Relaxed structures: Al2TiO5

In Al2TiO5, a fraction x of the Ti atoms was replaced by Zr. Every composition used one cell of 16 atoms with 2 of these sites, and the atoms and the lattice relaxed.

Al2TiO5 (Cmcm), relaxed in LDA (CP2K):
{"group": "Cmcm", "cell": {"a": 3.574, "b": 9.273, "c": 9.535}, "sites": [["Al", "8f", 0, 0.3594, 0.5562], ["O", "4c", 0, 0.2661, 0.75], ["O", "8f", 0, 0.1876, 0.0662], ["O", "8f", 0, 0.4552, 0.1177], ["Ti", "4c", 0, 0.3136, 0.25]]}

Al4ZrTiO10 (Amm2), relaxed in LDA (CP2K):
{"group": "Amm2", "cell": {"a": 9.835, "b": 3.591, "c": 9.376}, "sites": [["Al", "4c", 0.1895, 0, 0.6387], ["Al", "4c", 0.2935, 0, 0.3609], ["O", "2a", 0, 0, 0.7337], ["O", "2b", 0.5, 0, 0.2828], ["O", "4c", 0.1268, 0, 0.4546], ["O", "4c", 0.1789, 0, 0.1876], ["O", "4c", 0.3056, 0, 0.8098], ["O", "4c", 0.3569, 0, 0.54], ["Ti", "2a", 0, 0, 0.3124], ["Zr", "2b", 0.5, 0, 0.6877]]}
